Crystal record: Cd3Y3AgCuZn (P-6)

This crystal was modelled from Mg3Y3AgCuZn (P-6) by replacing Mg by Cd.

How was it computed?
Structure relaxed by r2SCAN in the program VASP. Also run on that structure: the hybrid HSE06 (VASP). Relaxed separately: PBEsol (GPAW) and the machine-learned potential PET-OMat-S.

Computing times, on virtual CPUs of a shared Intel Xeon server
Method | k-points | One run
r2SCAN (VASP) | 5×5×7 | not given
r2SCAN (GPAW) | 5×5×7 | 9.3 min on 8 CPUs
PBEsol (GPAW) | 5×5×7 | 3.8 min on 2 CPUs
mBEEF (VASP) | 5×5×7 | not given
SCAN (GPAW) | 5×5×7 | 9.4 min on 2 CPUs
HSE06 (VASP) | 6×6×8 | not given
PET-OMat-S | n/a | under 1 s on 1 CPU
One run is the wall time to compute the 9-atom cell from scratch, at fixed geometry with those k-points, plus any analysis of its bands, orbitals and charges, which differs between methods. HSE06 (VASP) takes its exact exchange from every second k-point along each axis.

HSE06 tends to make a metal's bands too wide and its moments too large, so a GGA is often nearer to measurement. The density of states is a broadened average over interpolated bands, and can be 20% or more from the value at the Fermi level itself.

Where are the atoms?
data_Cd3Y3AgCuZn
_symmetry_space_group_name_H-M 'P-6'
_symmetry_Int_Tables_number 174
_cell_length_a 7.557
_cell_length_b 7.557
_cell_length_c 3.982
_cell_angle_alpha 90
_cell_angle_beta 90
_cell_angle_gamma 120
loop_
_atom_site_label
_atom_site_fract_x
_atom_site_fract_y
_atom_site_fract_z
Cd1 0.2478 0.0033 0.5
Cu1 0 0 0
Zn1 0.6667 0.3333 0.5
Y1 0.5958 0.0028 0
Ag1 0.3333 0.6667 0.5

What does the calculation predict?
Property | Method and value
Formation energy (eV/atom) | r2SCAN gives −0.378, PBEsol gives −0.370, PET-OMat-S gives −0.349
Volume per atom (Å³) | r2SCAN gives 21.88, PBEsol gives 21.02, PET-OMat-S gives 22.24
Bulk modulus (GPa) | PET-OMat-S gives 68
Density of states at E_F (states/eV per atom) | r2SCAN gives 0.68, HSE06 gives 0.51, PBEsol gives 0.75

It has no band gap in r2SCAN. It has none in HSE06 either.

What is known of its stability?
At 0 K, PET-OMat-S finds no imaginary vibration in a supercell of 18 atoms.